Crystal record: Na2PbSe2O8 (R-3m)

Na2PbSe2O8 was modelled from Rb2PbSe2O8 (R-3m) by replacing Rb by Na.

Method
Structure relaxed by r2SCAN in our DFT code. Also run on that structure: the hybrid HSE06 (our DFT code). Relaxed separately: PBEsol (our DFT code) and the machine-learned potential MACE-MPA-0.

Computing times, on virtual CPUs of a shared AMD EPYC server
Method | k-points | One run
r2SCAN (our DFT code) | 6×6×6 | 54 s on 1 CPU
PBEsol (our DFT code) | 6×6×6 | 31 s on 1 CPU
mBJ (VASP) | 6×6×6 | not given
HSE06 (our DFT code) | 3×3×3 | 39 s on 1 CPU
DD-RSH-CAM (our DFT code) | 3×3×3 | 64 s on 1 CPU
HSE06+BSE (VASP) | 5×5×5 | not given
MACE-MPA-0 | n/a | under 1 s on 1 CPU
One run is the wall time to compute the 13-atom cell from scratch, at fixed geometry with those k-points, plus any analysis of its bands, orbitals and charges, which differs between methods. One run of DD-RSH-CAM (our DFT code) leaves out the run for its permittivity. The time of a method with +BSE in its name includes its semilocal bands and screening, but not the run whose gap it borrows.

Spin-orbit coupling is left out of the properties listed below, though the crystal holds Pb.

Properties
Property | r2SCAN | HSE06 | PBEsol | MACE-MPA-0
Band gap (eV) | 4.04 | 5.00 | 3.22 | n/a
Formation energy (eV/atom) | −1.262 | n/a | −1.193 | −1.290
Volume per atom (Å³) | 13.66 | n/a | 13.70 | 14.62
Bulk modulus (GPa) | n/a | n/a | 46 | n/a
Harmonic-mean electron mass (m_e) | 0.567 | n/a | 0.567 | n/a
Harmonic-mean hole mass (m_e) | 2.10 | n/a | 2.06 | n/a

In r2SCAN the gap is indirect; the valence edge is mainly O p and Pb s. The hybrid DD-RSH-CAM in our DFT code disagrees on the band gap, giving 6.91 eV. mBJ in the program VASP disagrees on the harmonic-mean hole mass, giving 2.68 m_e. Excitons were added by the Bethe-Salpeter equation (HSE06+BSE, in VASP), on PBEsol bands moved rigidly to the gap of HSE06. In tests, such excitons' binding energies lay up to 35% above those of published calculations. The ions are held still. In a polar crystal their screening weakens the real binding, at times severalfold if it is well under 1 eV. The equation's k-mesh and limited bands can put its refractive index 5% off, or 10% near the absorption edge. HSE06's gap is often 1 to 3 eV too narrow in a wide-gap crystal, and about 1 eV in a thin film, which puts the excitons too low by as much, and an index up to 15% too high. In HSE06+BSE, the lowest direct exciton's binding energy is 1.47 eV, the lowest bright exciton's energy is 4.10 eV and the mean refractive index at 589 nm is 1.97. The binding energy counts from the smallest direct gap, and that exciton is dark or weak.

Stability
At 0 K, r2SCAN finds it unstable, with imaginary vibration at the zone centre (down to 80i cm⁻¹).

Structure
Trigonal, R-3m (No. 166, hexagonal axes), with a = 5.579 Å, c = 19.762 Å
O 6c (0, 0, 0.3223), 18h (0.1724, 0.3448, 0.0999)
Se 6c (0, 0, 0.4054)
Na 6c (0, 0, 0.1986)
Pb 3a (0, 0, 0)

Pb has 6 O at 2.58 Å; Se has 4 O at 1.64 to 1.65 Å.